Relaxed structures: ScCuO2

In ScCuO2, one Sc atom in 8 was replaced by Y or Hf. All runs used one cell of 32 atoms, in which the atoms and the lattice relaxed.

ScCuO2 (P63/mmc), relaxed in r2SCAN (our DFT code):
{"group": "P6_3/mmc", "cell": {"a": 3.216, "c": 11.351}, "sites": [["Cu", "2d", "1/3", "2/3", 0.75], ["O", "4f", "1/3", "2/3", 0.5895], ["Sc", "2a", 0, 0, 0]]}

ScCuO2 (P63/mmc), relaxed in SOGGA (VASP):
{"group": "P6_3/mmc", "cell": {"a": 3.201, "c": 11.304}, "sites": [["Cu", "2d", "1/3", "2/3", 0.75], ["O", "4f", "1/3", "2/3", 0.5895], ["Sc", "2a", 0, 0, 0]]}

Y substituting for Sc in ScCuO2 (P63/mmc), 1 in 8, relaxed in r2SCAN (our DFT code):
{"group": "P-3m1", "cell": {"a": 6.515, "c": 11.343}, "sites": [["Cu", "2d", "1/3", "2/3", 0.7488], ["Cu", "6i", 0.1753, 0.3506, 0.2519], ["O", "2d", "1/3", "2/3", 0.5883], ["O", "2d", "1/3", "2/3", 0.9091], ["O", "6i", 0.1668, 0.3335, 0.412], ["O", "6i", 0.1752, 0.3504, 0.0914], ["Sc", "1b", 0, 0, 0.5], ["Sc", "3e", 0, 0.5, 0], ["Sc", "3f", 0, 0.5, 0.5], ["Y", "1a", 0, 0, 0]]}

Y substituting for Sc in ScCuO2 (P63/mmc), 1 in 8, relaxed in PBEsol (our DFT code):
{"group": "P-3m1", "cell": {"a": 6.488, "c": 11.274}, "sites": [["Cu", "2d", "1/3", "2/3", 0.7488], ["Cu", "6i", 0.1776, 0.3553, 0.252], ["O", "2d", "1/3", "2/3", 0.5882], ["O", "2d", "1/3", "2/3", 0.9092], ["O", "6i", 0.1667, 0.3334, 0.4121], ["O", "6i", 0.1751, 0.3503, 0.0913], ["Sc", "1b", 0, 0, 0.5], ["Sc", "3e", 0, 0.5, 0], ["Sc", "3f", 0, 0.5, 0.5], ["Y", "1a", 0, 0, 0]]}

Y substituting for Sc in ScCuO2 (P63/mmc), 1 in 8, relaxed in SOGGA (VASP):
{"group": "P-3m1", "cell": {"a": 6.482, "c": 11.292}, "sites": [["Cu", "2d", "1/3", "2/3", 0.7488], ["Cu", "6i", 0.1788, 0.3575, 0.252], ["O", "2d", "1/3", "2/3", 0.5883], ["O", "2d", "1/3", "2/3", 0.9092], ["O", "6i", 0.1667, 0.3335, 0.4121], ["O", "6i", 0.1749, 0.3497, 0.0914], ["Sc", "1b", 0, 0, 0.5], ["Sc", "3e", 0, 0.5, 0], ["Sc", "3f", 0, 0.5, 0.5], ["Y", "1a", 0, 0, 0]]}

Y substituting for Sc in ScCuO2 (P63/mmc), 1 in 8, relaxed in HSE06 (our DFT code):
{"group": "P-3m1", "cell": {"a": 6.526, "c": 11.363}, "sites": [["Cu", "2d", "1/3", "2/3", 0.7489], ["Cu", "6i", 0.1721, 0.3442, 0.2517], ["O", "2d", "1/3", "2/3", 0.5877], ["O", "2d", "1/3", "2/3", 0.9098], ["O", "6i", 0.1667, 0.3334, 0.4126], ["O", "6i", 0.1748, 0.3497, 0.0907], ["Sc", "1b", 0, 0, 0.5], ["Sc", "3e", 0, 0.5, 0], ["Sc", "3f", 0, 0.5, 0.5], ["Y", "1a", 0, 0, 0]]}

Hf substituting for Sc in ScCuO2 (P63/mmc), 1 in 8, relaxed in r2SCAN (our DFT code):
{"group": "P-3m1", "cell": {"a": 6.441, "c": 11.4}, "sites": [["Cu", "2d", "1/3", "2/3", 0.7502], ["Cu", "6i", 0.1661, 0.3322, 0.2514], ["Hf", "1a", 0, 0, 0], ["O", "2d", "1/3", "2/3", 0.5899], ["O", "2d", "1/3", "2/3", 0.9111], ["O", "6i", 0.1642, 0.3284, 0.0902], ["O", "6i", 0.1668, 0.3336, 0.411], ["Sc", "1b", 0, 0, 0.5], ["Sc", "3e", 0, 0.5, 0], ["Sc", "3f", 0, 0.5, 0.5]]}

Hf substituting for Sc in ScCuO2 (P63/mmc), 1 in 8, relaxed in PBEsol (our DFT code):
{"group": "P-3m1", "cell": {"a": 6.411, "c": 11.338}, "sites": [["Cu", "2d", "1/3", "2/3", 0.7502], ["Cu", "6i", 0.1647, 0.3293, 0.2515], ["Hf", "1a", 0, 0, 0], ["O", "2d", "1/3", "2/3", 0.5899], ["O", "2d", "1/3", "2/3", 0.911], ["O", "6i", 0.1647, 0.3294, 0.0904], ["O", "6i", 0.1668, 0.3335, 0.4111], ["Sc", "1b", 0, 0, 0.5], ["Sc", "3e", 0, 0.5, 0], ["Sc", "3f", 0, 0.5, 0.5]]}

Hf substituting for Sc in ScCuO2 (P63/mmc), 1 in 8, relaxed in SOGGA (VASP):
{"group": "P-3m1", "cell": {"a": 6.4, "c": 11.36}, "sites": [["Cu", "2d", "1/3", "2/3", 0.7503], ["Cu", "6i", 0.1649, 0.3299, 0.2513], ["Hf", "1a", 0, 0, 0], ["O", "2d", "1/3", "2/3", 0.59], ["O", "2d", "1/3", "2/3", 0.9111], ["O", "6i", 0.1638, 0.3276, 0.0902], ["O", "6i", 0.1667, 0.3335, 0.4109], ["Sc", "1b", 0, 0, 0.5], ["Sc", "3e", 0, 0.5, 0], ["Sc", "3f", 0, 0.5, 0.5]]}
